TlO4I (F-43m)

TlO4I was derived from TlO4Cl (F-43m) by replacing Cl by I.

Structure relaxed by PBE in the program VASP. Also run on that structure: the hybrid HSE06@PBE (GPAW). Relaxed separately: the machine-learned potential SevenNet-l3i5 and r2SCAN (GPAW).

Computing times, on virtual CPUs of a shared server
Method | k-points | One run
PBE (VASP) | 6×6×6 | not given
r2SCAN (GPAW) | 6×6×6 | 3.9 min on 2 CPUs
HSE06@PBE (GPAW) | 3×3×3 | 52 s on 2 CPUs
SevenNet-l3i5 | n/a | under 1 s on 1 CPU
One run is the wall time to compute the 6-atom cell from scratch, at fixed geometry with those k-points, plus any analysis of its bands, orbitals and charges, which differs between methods.

A machine-learned potential finds that this structure, once disturbed, distorts and gains at least 76 meV per atom. Spin-orbit coupling is left out of the properties listed below, though the crystal holds I and Tl. The formation energy's elemental references include the I2 molecule.

{"space_group": "F-43m (No. 216)", "abc_angstrom": [8.401, 8.401, 8.401], "angles": [90, 90, 90], "sites": [["O", "16e", 0.1262, 0.1262, 0.3738], ["I", "4c", 0.25, 0.25, 0.25], ["Tl", "4d", 0.25, 0.25, 0.75]]}

At 0 K, PBE finds it unstable, with imaginary vibration at the zone centre (down to 106i cm⁻¹).

Property | Method and value
Band gap (eV) | PBE gives 2.62, HSE06@PBE gives 4.74, r2SCAN gives 3.14
Formation energy (eV/atom) | PBE gives −0.290, SevenNet-l3i5 gives −0.261, r2SCAN gives −0.079
Volume per atom (Å³) | PBE gives 24.70, SevenNet-l3i5 gives 24.42, r2SCAN gives 23.05
Harmonic-mean electron mass (m_e) | PBE gives 1.457, r2SCAN gives 1.038
Highest TO phonon at Γ (cm⁻¹) | PBE gives 801, SevenNet-l3i5 gives 800

In PBE the gap is direct; the valence edge is mainly O p; the conduction edge is mainly O p. In ABINIT, PBE gives a formation energy of −0.158 eV/atom and a harmonic-mean electron mass of 1.313 m_e.